Crystal record: DyCo3Ga2 (P6/mmm)

The starting structure is Materials Project mp-1106015.

VASP relaxed the atoms and the lattice in PBE, with PBE PAW potentials (Co, Ga_d, Dy_3), a 520 eV cutoff, Gaussian smearing of 0.1 eV and 4×4×7 k-points along the computed cell's own vectors. The spins are collinear and spin–orbit coupling is left out, so no moment has an orbital part. An atom's moment is the part within a sphere round it, so the atoms' moments needn't add up to the cell's. In a test, such moments on V to Ni lay typically 0.2 to 0.4 μB from measured ordered moments. In a test, a search of spin orders like the one below ended with antiparallel spins for three in four known antiferromagnets, and with parallel ones for seven in eight ferromagnets.

Computing times, on virtual CPUs of a shared Intel Xeon server
Method | k-points | Work | Runs | Total CPU time
PBE (VASP) | 4×4×7 | 1 cell of 18 atoms, relaxed | 4 | 2.3 h
A total includes any relaxation, mostly from another method's geometry, and further runs for band edges, spin states, other properties or references, whose cells and meshes can differ.

The 4f electrons of Dy are frozen in the core, as in Dy³⁺, so no computed moment includes theirs. By Hund's rules the free ion has 10 μB, from spin and orbit together, and a crystal's field can lower that. The PBE formation energy is against the pure elements, each relaxed by the same method, and has no fitted corrections. In a test on known compounds, such values lay typically 0.05 eV per atom from measured enthalpies, and over 0.18 in one case of ten. It doesn't show whether the crystal is stable against other compounds.

The crystal is hexagonal (P6/mmm). Its 18-atom cell in extended XYZ format, in Å:
18
Lattice="8.966 0 0 -4.483 7.7648 0 0 0 3.8372" pbc="T T T"
Co 4.483 0 0
Co -2.242 3.882 0
Co 2.242 3.882 0
Co 0 2.832 0
Co 2.03 6.349 0
Co -2.03 6.349 0
Co 4.483 4.933 0
Co 6.513 1.416 0
Co 2.453 1.416 0
Ga 6.124 0 1.919
Ga -3.062 5.304 1.919
Ga 1.421 2.461 1.919
Ga 2.842 0 1.919
Ga -1.421 2.461 1.919
Ga 3.062 5.304 1.919
Dy 0 0 0
Dy 0 5.177 1.919
Dy 4.483 2.588 1.919

Spin moments in μB, without the 4f electrons of Dy, in the same order of atoms:
PBE: 0.82 0.82 0.82 0.20 0.20 0.20 0.20 0.20 0.20 −0.02 −0.02 −0.02 −0.02 −0.02 −0.02 −0.07 −0.09 −0.09

Net spin moment of the 18-atom cell, without the 4f electrons of Dy: PBE gives 3.10 μB
Formation energy: PBE gives −0.371 eV/atom
Volume: PBE gives 14.84 Å³ per atom

In PBE the state given has parallel spins, and no gap or one of under 0.1 eV. Its spins started with sizes of 2.5 μB on Co. The crystal was first relaxed from a start with parallel spins, and one other pattern of signs was then tried at that geometry. The first state is the one given. The other had antiparallel spins that don't cancel, with a net moment of 1.08 μB for this cell, and lay within 1 meV per atom of Co of it, above or below. So small a difference leaves the true order open. The relaxation kept the symmetry of the atoms and their starting spins. Any distortions of under 0.02 Å were then averaged out.